Relaxed structures: CsNaSb

Films of CsNaSb with (100) faces were cut to different thicknesses. Each has the bulk's composition, and bare surfaces. Indices refer to the conventional cell of the ordered crystal (I4/mmm). The in-plane lattice was held at the bulk's, and all atoms relaxed.

CsNaSb (I4/mmm), relaxed in r2SCAN+rVV10:
{"group": "I4/mmm", "cell": {"a": 5.474, "c": 16.434}, "sites": [["Cs", "4e", 0, 0, 0.1827], ["Na", "4c", 0, 0.5, 0], ["Sb", "4e", 0, 0, 0.4077]]}

The (100) surface of CsNaSb (I4/mmm), 5.5 Å film, relaxed in r2SCAN:
12
Lattice="5.5264 0 0 0 16.5771 0 0 0 15.7335" pbc="T T F"
Na 0 8.289 4.553
Cs 2.763 4.344 5.985
Cs 2.763 12.233 5.985
Sb 0 6.781 7.091
Sb 0 9.796 7.091
Na 2.763 8.289 7.55
Na 0 0 8.183
Sb 2.763 1.507 8.643
Sb 2.763 15.07 8.643
Cs 0 3.945 9.749
Cs 0 12.633 9.749
Na 2.763 0 11.18

The (100) surface of CsNaSb (I4/mmm), 5.5 Å film, relaxed in PBEsol:
12
Lattice="5.4676 0 0 0 16.2872 0 0 0 15.7335" pbc="T T F"
Na 0 8.144 4.721
Cs 2.734 4.371 6
Cs 2.734 11.916 6
Sb 0 6.654 7.279
Sb 0 9.633 7.279
Na 2.734 8.144 7.839
Na 0 0 7.894
Sb 2.734 1.49 8.454
Sb 2.734 14.797 8.454
Cs 0 3.773 9.734
Cs 0 12.515 9.734
Na 2.734 0 11.012

The (100) surface of CsNaSb (I4/mmm), 5.5 Å film, relaxed in r2SCAN+rVV10:
12
Lattice="5.4731 0 0 0 16.4376 0 0 0 15.7335" pbc="T T F"
Na 0 8.219 4.562
Cs 2.737 4.294 5.971
Cs 2.737 12.143 5.971
Sb 0 6.721 7.112
Sb 0 9.717 7.112
Na 2.737 8.219 7.624
Na 0 0 8.11
Sb 2.737 1.498 8.622
Sb 2.737 14.94 8.622
Cs 0 3.924 9.763
Cs 0 12.513 9.763
Na 2.737 0 11.172

The (100) surface of CsNaSb (I4/mmm), 8.2 Å film, relaxed in r2SCAN:
18
Lattice="5.5264 0 0 0 16.5771 0 0 0 18.4671" pbc="T T F"
Na 0 0 5.726
Sb 2.763 1.422 6.544
Cs 2.763 5.021 6.478
Cs 2.763 11.556 6.478
Sb 2.763 15.155 6.544
Na 0 8.289 6.563
Na 2.763 0 9.234
Cs 0 2.748 9.234
Sb 0 6.736 9.234
Na 2.763 8.289 9.234
Sb 0 9.841 9.234
Cs 0 13.829 9.234
Sb 2.763 1.422 11.923
Na 0 8.289 11.904
Sb 2.763 15.155 11.923
Cs 2.763 5.021 11.989
Cs 2.763 11.556 11.989
Na 0 0 12.742

The (100) surface of CsNaSb (I4/mmm), 8.2 Å film, relaxed in PBEsol:
18
Lattice="5.4676 0 0 0 16.2872 0 0 0 18.4671" pbc="T T F"
Na 0 0 5.743
Sb 2.734 1.42 6.571
Cs 2.734 4.957 6.578
Na 0 8.144 6.556
Cs 2.734 11.331 6.578
Sb 2.734 14.868 6.571
Na 2.734 0 9.234
Cs 0 2.685 9.234
Sb 0 6.592 9.234
Na 2.734 8.144 9.234
Sb 0 9.695 9.234
Cs 0 13.603 9.234
Sb 2.734 1.42 11.896
Cs 2.734 4.957 11.889
Na 0 8.144 11.911
Cs 2.734 11.331 11.889
Sb 2.734 14.868 11.896
Na 0 0 12.724

The (100) surface of CsNaSb (I4/mmm), 8.2 Å film, relaxed in r2SCAN+rVV10:
18
Lattice="5.4731 0 0 0 16.4376 0 0 0 18.4671" pbc="T T F"
Na 0 0 5.703
Cs 2.737 4.99 6.518
Cs 2.737 11.448 6.518
Sb 2.737 1.419 6.558
Na 0 8.219 6.559
Sb 2.737 15.019 6.558
Na 2.737 0 9.234
Cs 0 2.734 9.234
Sb 0 6.671 9.234
Na 2.737 8.219 9.234
Sb 0 9.767 9.234
Cs 0 13.704 9.234
Sb 2.737 1.419 11.909
Cs 2.737 4.99 11.949
Na 0 8.219 11.908
Cs 2.737 11.448 11.949
Sb 2.737 15.019 11.909
Na 0 0 12.764

The (100) surface of CsNaSb (I4/mmm), 10.9 Å film, relaxed in r2SCAN:
24
Lattice="5.5264 0 0 0 16.5771 0 0 0 21.2006" pbc="T T F"
Na 0 8.289 5.746
Cs 2.763 4.83 6.125
Cs 2.763 11.748 6.125
Na 0 0 6.479
Sb 2.763 1.427 7.321
Sb 2.763 15.15 7.321
Sb 0 6.748 8.384
Na 2.763 8.289 8.384
Sb 0 9.829 8.384
Cs 0 2.947 9.651
Cs 0 13.63 9.651
Na 2.763 0 10.086
Na 0 8.289 11.115
Cs 2.763 5.341 11.55
Cs 2.763 11.236 11.55
Na 0 0 12.817
Sb 2.763 1.541 12.817
Sb 2.763 15.036 12.817
Sb 0 6.861 13.879
Sb 0 9.716 13.879
Na 2.763 8.289 14.722
Cs 0 3.459 15.075
Cs 0 13.118 15.075
Na 2.763 0 15.455

The (100) surface of CsNaSb (I4/mmm), 10.9 Å film, relaxed in PBEsol:
24
Lattice="5.4676 0 0 0 16.2872 0 0 0 21.2006" pbc="T T F"
Na 0 8.144 5.787
Cs 2.734 4.784 6.215
Cs 2.734 11.503 6.215
Na 0 0 6.465
Sb 2.734 1.424 7.321
Sb 2.734 14.864 7.321
Sb 0 6.605 8.431
Na 2.734 8.144 8.446
Sb 0 9.683 8.431
Cs 0 2.897 9.618
Cs 0 13.39 9.618
Na 2.734 0 10.066
Na 0 8.144 11.135
Cs 2.734 5.246 11.583
Cs 2.734 11.041 11.583
Na 0 0 12.755
Sb 2.734 1.539 12.77
Sb 2.734 14.748 12.77
Sb 0 6.72 13.88
Sb 0 9.567 13.88
Na 2.734 8.144 14.736
Cs 0 3.36 14.985
Cs 0 12.928 14.985
Na 2.734 0 15.414

The (100) surface of CsNaSb (I4/mmm), 10.9 Å film, relaxed in r2SCAN+rVV10:
24
Lattice="5.4731 0 0 0 16.4376 0 0 0 21.2006" pbc="T T F"
Na 0 8.219 5.754
Cs 2.737 4.794 6.142
Cs 2.737 11.644 6.142
Na 0 0 6.489
Sb 2.737 1.426 7.361
Sb 2.737 15.012 7.361
Sb 0 6.678 8.394
Na 2.737 8.219 8.396
Sb 0 9.76 8.394
Cs 0 2.931 9.694
Cs 0 13.506 9.694
Na 2.737 0 10.102
Na 0 8.219 11.098
Cs 2.737 5.288 11.506
Cs 2.737 11.15 11.506
Na 0 0 12.804
Sb 2.737 1.541 12.806
Sb 2.737 14.897 12.806
Sb 0 6.793 13.84
Sb 0 9.645 13.84
Na 2.737 8.219 14.712
Cs 0 3.425 15.059
Cs 0 13.012 15.059
Na 2.737 0 15.447
